Relaxed structures: Cu3Sn

Shear strain was applied to Cu3Sn between [0001] and [11-20]. The strain is the decrease of the right angle between them, in hundredths of a radian. Only the atoms relaxed in the strained cells.

Cu3Sn (P63/mmc), +1.5% shear strain between [0001] and [11-20], relaxed in r2SCAN (VASP):
{"group": "C2/c", "cell": {"a": 5.543, "b": 9.6, "c": 4.241, "beta": 90.86}, "sites": [["Cu", "4e", 0, 0.1549, 0.25], ["Cu", "8f", 0.2321, 0.0773, 0.7496], ["Sn", "4e", 0, 0.3333, 0.75]]}

Cu3Sn (P63/mmc), +1.5% shear strain between [0001] and [11-20], relaxed in PBEsol (VASP):
{"group": "C2/c", "cell": {"a": 5.509, "b": 9.541, "c": 4.226, "beta": 90.86}, "sites": [["Cu", "4e", 0, 0.1554, 0.25], ["Cu", "8f", 0.2328, 0.0776, 0.7494], ["Sn", "4e", 0, 0.3333, 0.75]]}

Cu3Sn (P63/mmc), +3% shear strain between [0001] and [11-20], relaxed in r2SCAN (VASP):
{"group": "C2/c", "cell": {"a": 5.543, "b": 9.6, "c": 4.242, "beta": 91.72}, "sites": [["Cu", "4e", 0, 0.1552, 0.25], ["Cu", "8f", 0.2321, 0.0772, 0.7491], ["Sn", "4e", 0, 0.3333, 0.75]]}

Cu3Sn (P63/mmc), +3% shear strain between [0001] and [11-20], relaxed in PBEsol (VASP):
{"group": "C2/c", "cell": {"a": 5.509, "b": 9.541, "c": 4.226, "beta": 91.72}, "sites": [["Cu", "4e", 0, 0.1557, 0.25], ["Cu", "8f", 0.2327, 0.0774, 0.7489], ["Sn", "4e", 0, 0.3333, 0.75]]}

Cu3Sn (P63/mmc), +4.5% shear strain between [0001] and [11-20], relaxed in r2SCAN (VASP):
{"group": "C2/c", "cell": {"a": 5.544, "b": 9.6, "c": 4.242, "beta": 92.58}, "sites": [["Cu", "4e", 0, 0.1557, 0.25], ["Cu", "8f", 0.2318, 0.0768, 0.7485], ["Sn", "4e", 0, 0.3331, 0.75]]}

Cu3Sn (P63/mmc), +4.5% shear strain between [0001] and [11-20], relaxed in PBEsol (VASP):
{"group": "C2/c", "cell": {"a": 5.51, "b": 9.541, "c": 4.227, "beta": 92.58}, "sites": [["Cu", "4e", 0, 0.1563, 0.25], ["Cu", "8f", 0.2325, 0.077, 0.7483], ["Sn", "4e", 0, 0.3331, 0.75]]}
